Hexagonal Ti6SiSn2 from first principles

This crystal was derived from Ti6GaSn2 (P-62m) by replacing Ga by Si.

r2SCAN: meta-GGA DFT, gave the structure
HSE06: hybrid DFT, relaxed for itself
PBEsol: plane-wave DFT, relaxed for itself

Computing times, on virtual CPUs of a shared AMD EPYC server
Method | k-points | One run
r2SCAN | 5×5×9 | 52 s on 1 CPU
PBEsol | 5×5×9 | 26 s on 1 CPU
r2SCAN+SOC | 5×5×9 | 1.8 min on 1 CPU
HSE06 | 5×5×9 | 72 s on 6 CPUs
HSE12s | 5×5×9 | 68 s on 6 CPUs
One run is the wall time to compute the 9-atom cell from scratch, at fixed geometry with those k-points, plus any analysis of its bands, orbitals and charges, which differs between methods.

The resistivity is only the part that phonons cause in a perfect, ordered crystal, by the Boltzmann equation with harmonic phonons and no thermal expansion. In tests, half of 74 compounds measured 1.1 to 2 times r2SCAN's value, or 1.2 to 2.1 times PBEsol's, in part from their defects. A quarter measured more, carbides often several times as much, and a few about a third less than was computed. The mean over directions is the inverse of the mean conductivity, and is near a polycrystal's value. HSE06 tends to make a metal's bands too wide and its moments too large, so a GGA is often nearer to measurement. The density of states is a broadened average over interpolated bands, and can be 20% or more from the value at the Fermi level itself.

The crystal is hexagonal, P-62m (No. 189), with a = 7.178 Å, c = 3.606 Å. Its sites are Ti 3f (0, 0.3807, 0), 3g (0, 0.7603, 1/2); Si 1a (0, 0, 0); Sn 2d (1/3, 2/3, 1/2).

Property | Method and value
Formation energy (eV/atom) | r2SCAN gives −0.518, HSE06 gives −0.528, PBEsol gives −0.535
Volume per atom (Å³) | r2SCAN gives 17.88, HSE06 gives 17.68, PBEsol gives 17.45
Resistivity from phonons at 300 K (mean over directions), in μΩ cm | r2SCAN gives 39.8, PBEsol gives 34.2
Bulk modulus (GPa) | PBEsol gives 124
Density of states at E_F (states/eV per atom) | r2SCAN gives 0.51, HSE06 gives 0.37, PBEsol gives 0.54
Shear modulus (GPa) | PBEsol gives 63

It has no band gap in r2SCAN, and the states at the Fermi level are mainly Ti d. It has none in HSE06 or HSE12s either. The machine-learned potential PET-MAD-S 1.6 disagrees on the shear modulus, giving 46 GPa.

At 0 K, r2SCAN finds no imaginary vibration in a supercell of 144 atoms.